Computed properties of Mg2SiGe2 (R3m)

Mg2SiGe2 was modelled from Sn2SiGe2 (R3m; itself made from Sn by substitution) by replacing Sn by Mg.

Method
r2SCAN: meta-GGA DFT (VASP), gave the structure
PET-OMAD-S: machine-learned potential, relaxed for itself

Computing times, on virtual CPUs of a shared Intel Xeon server
Method | k-points | One run
r2SCAN (VASP) | 9×9×9 | 2.8 min on 8 CPUs
PET-OMAD-S | n/a | under 1 s on 1 CPU
One run is the wall time to compute the 10-atom cell from scratch, at fixed geometry with those k-points, plus any analysis of its bands, orbitals and charges, which differs between methods.

The cell's proportions changed by 38% as it relaxed. A machine-learned potential finds that this structure, once disturbed, distorts and gains at least 214 meV per atom. The density of states is a broadened average over interpolated bands, and can be 20% or more from the value at the Fermi level itself.

Structure
The crystal is trigonal, R3m (No. 160, hexagonal axes), with a = 3.712 Å, c = 62.224 Å. Its sites are Si 3a (0, 0, 0.7032), 3a (0, 0, 0.8444); Ge 3a (0, 0, 0.1064), 3a (0, 0, 0.4573), 3a (0, 0, 0.4963), 3a (0, 0, 0.8824); Mg 3a (0, 0, 0.0642), 3a (0, 0, 0.2433), 3a (0, 0, 0.2911), 3a (0, 0, 0.6614).

Properties
Property | r2SCAN | PET-OMAD-S
Formation energy (eV/atom) | 0.316 | 0.279
Volume per atom (Å³) | 24.75 | 24.25
Density of states at E_F (states/eV per atom) | 0.32 | n/a

It has no band gap in r2SCAN. OFR2 in the program VASP has no result, as it failed a test of convergence.

Stability
At 0 K, PET-OMAD-S finds it unstable, with imaginary vibration at the zone centre (down to 75i cm⁻¹). In r2SCAN it is unstable against its elements.